Relaxed structures: Al2B4N5As

In Al2B4N5As, one Al atom in 8 (site 1 of 2) was replaced by Si or Ga. All runs used one cell of 48 atoms, in which the atoms and the lattice relaxed.

Al2B4N5As (Cm), relaxed in r2SCAN:
{"group": "Cm", "cell": {"a": 15.008, "b": 2.882, "c": 5.013, "beta": 108.55}, "sites": [["Al", "2a", 0.0024, 0, 0.0062], ["Al", "2a", 0.3308, 0.5, 0.1731], ["As", "2a", 0.211, 0, 0.538], ["B", "2a", 0.0062, 0.5, 0.502], ["B", "2a", 0.152, 0.5, 0.2887], ["B", "2a", 0.154, 0, 0.846], ["B", "2a", 0.3516, 0, 0.6678], ["N", "2a", 0.0423, 0.5, 0.2406], ["N", "2a", 0.045, 0, 0.6932], ["N", "2a", 0.1881, 0.5, 0.0275], ["N", "2a", 0.3747, 0.5, 0.8547], ["N", "2a", 0.3918, 0, 0.4122]]}

Al2B4N5As (Cm), relaxed in PBEsol:
{"group": "Cm", "cell": {"a": 15.017, "b": 2.855, "c": 5.017, "beta": 108.27}, "sites": [["Al", "2a", 0.0021, 0, 0.005], ["Al", "2a", 0.3303, 0.5, 0.1737], ["As", "2a", 0.2119, 0, 0.5392], ["B", "2a", 0.0066, 0.5, 0.5038], ["B", "2a", 0.1506, 0.5, 0.2847], ["B", "2a", 0.1538, 0, 0.8467], ["B", "2a", 0.3528, 0, 0.6697], ["N", "2a", 0.0428, 0.5, 0.2428], ["N", "2a", 0.0452, 0, 0.6911], ["N", "2a", 0.1867, 0.5, 0.0252], ["N", "2a", 0.3743, 0.5, 0.8532], ["N", "2a", 0.3929, 0, 0.415]]}

Al2B4N5As (Cm), relaxed in r2SCAN+D3(BJ)-ATM:
{"group": "Cm", "cell": {"a": 14.979, "b": 2.875, "c": 5.004, "beta": 108.55}, "sites": [["Al", "2a", 0.0024, 0, 0.0062], ["Al", "2a", 0.3307, 0.5, 0.173], ["As", "2a", 0.2111, 0, 0.5381], ["B", "2a", 0.0062, 0.5, 0.5021], ["B", "2a", 0.152, 0.5, 0.2886], ["B", "2a", 0.1541, 0, 0.8461], ["B", "2a", 0.3517, 0, 0.6679], ["N", "2a", 0.0422, 0.5, 0.2407], ["N", "2a", 0.045, 0, 0.6931], ["N", "2a", 0.1881, 0.5, 0.0274], ["N", "2a", 0.3747, 0.5, 0.8546], ["N", "2a", 0.3918, 0, 0.4122]]}
